Relaxed structures: MoN

In MoN, every Mo atom was replaced by Sc, Ti or In. Each began in the structure of MoN, and the atoms and the lattice relaxed within its symmetry.

MoN (P-6m2), relaxed in OFR2 (VASP):
{"group": "P-6m2", "cell": {"a": 2.857, "c": 2.84}, "sites": [["Mo", "1e", "2/3", "1/3", 0], ["N", "1b", 0, 0, 0.5]]}

MoN (P-6m2), relaxed in MS2 (GPAW):
{"group": "P-6m2", "cell": {"a": 2.851, "c": 2.839}, "sites": [["Mo", "1e", "2/3", "1/3", 0], ["N", "1b", 0, 0, 0.5]]}

ScN (P-6m2), unstable to distortion according to a learned potential, relaxed in r2SCAN (VASP):
{"group": "P-6m2", "cell": {"a": 3.101, "c": 2.823}, "sites": [["N", "1b", 0, 0, 0.5], ["Sc", "1e", "2/3", "1/3", 0]]}

ScN (P-6m2), unstable to distortion according to a learned potential, relaxed in LDA (GPAW):
{"group": "P-6m2", "cell": {"a": 3.041, "c": 2.768}, "sites": [["N", "1b", 0, 0, 0.5], ["Sc", "1e", "2/3", "1/3", 0]]}

ScN (P-6m2), unstable to distortion according to a learned potential, relaxed in OFR2 (VASP):
{"group": "P-6m2", "cell": {"a": 3.085, "c": 2.81}, "sites": [["N", "1b", 0, 0, 0.5], ["Sc", "1e", "2/3", "1/3", 0]]}

ScN (P-6m2), unstable to distortion according to a learned potential, relaxed in MS2 (GPAW):
{"group": "P-6m2", "cell": {"a": 3.093, "c": 2.817}, "sites": [["N", "1b", 0, 0, 0.5], ["Sc", "1e", "2/3", "1/3", 0]]}

TiN (P-6m2), spin-polarized, relaxed in r2SCAN (VASP):
{"group": "P-6m2", "cell": {"a": 2.892, "c": 2.713}, "sites": [["N", "1b", 0, 0, 0.5], ["Ti", "1e", "2/3", "1/3", 0]]}

TiN (P-6m2), spin-polarized, relaxed in LDA (GPAW):
{"group": "P-6m2", "cell": {"a": 2.849, "c": 2.654}, "sites": [["N", "1b", 0, 0, 0.5], ["Ti", "1e", "2/3", "1/3", 0]]}

TiN (P-6m2), spin-polarized, relaxed in OFR2 (VASP):
{"group": "P-6m2", "cell": {"a": 2.881, "c": 2.701}, "sites": [["N", "1b", 0, 0, 0.5], ["Ti", "1e", "2/3", "1/3", 0]]}

TiN (P-6m2), spin-polarized, relaxed in MS2 (GPAW):
{"group": "P-6m2", "cell": {"a": 2.89, "c": 2.704}, "sites": [["N", "1b", 0, 0, 0.5], ["Ti", "1e", "2/3", "1/3", 0]]}

InN (P-6m2), unstable to distortion according to a learned potential, relaxed in r2SCAN (VASP):
{"group": "P-6m2", "cell": {"a": 3.222, "c": 2.921}, "sites": [["In", "1e", "2/3", "1/3", 0], ["N", "1b", 0, 0, 0.5]]}

InN (P-6m2), unstable to distortion according to a learned potential, relaxed in LDA (GPAW):
{"group": "P-6m2", "cell": {"a": 3.177, "c": 2.88}, "sites": [["In", "1e", "2/3", "1/3", 0], ["N", "1b", 0, 0, 0.5]]}

InN (P-6m2), unstable to distortion according to a learned potential, relaxed in OFR2 (VASP):
{"group": "P-6m2", "cell": {"a": 3.222, "c": 2.917}, "sites": [["In", "1e", "2/3", "1/3", 0], ["N", "1b", 0, 0, 0.5]]}

InN (P-6m2), unstable to distortion according to a learned potential, relaxed in MS2 (GPAW):
{"group": "P-6m2", "cell": {"a": 3.206, "c": 2.91}, "sites": [["In", "1e", "2/3", "1/3", 0], ["N", "1b", 0, 0, 0.5]]}

TiN (P-6m2), held on the lattice of MoN, spin-polarized, relaxed in r2SCAN (VASP):
{"group": "P-6m2", "cell": {"a": 2.865, "c": 2.845}, "sites": [["N", "1b", 0, 0, 0.5], ["Ti", "1e", "2/3", "1/3", 0]]}

TiN (P-6m2), held on the lattice of MoN, spin-polarized, relaxed in PBEsol (VASP):
{"group": "P-6m2", "cell": {"a": 2.846, "c": 2.827}, "sites": [["N", "1b", 0, 0, 0.5], ["Ti", "1e", "2/3", "1/3", 0]]}

TiN (P-6m2), held on the lattice of MoN, spin-polarized, relaxed in LDA (GPAW):
{"group": "P-6m2", "cell": {"a": 2.823, "c": 2.801}, "sites": [["N", "1b", 0, 0, 0.5], ["Ti", "1e", "2/3", "1/3", 0]]}

TiN (P-6m2), held on the lattice of MoN, spin-polarized, relaxed in OFR2 (VASP):
{"group": "P-6m2", "cell": {"a": 2.857, "c": 2.84}, "sites": [["N", "1b", 0, 0, 0.5], ["Ti", "1e", "2/3", "1/3", 0]]}

TiN (P-6m2), held on the lattice of MoN, spin-polarized, relaxed in MS2 (GPAW):
{"group": "P-6m2", "cell": {"a": 2.851, "c": 2.839}, "sites": [["N", "1b", 0, 0, 0.5], ["Ti", "1e", "2/3", "1/3", 0]]}
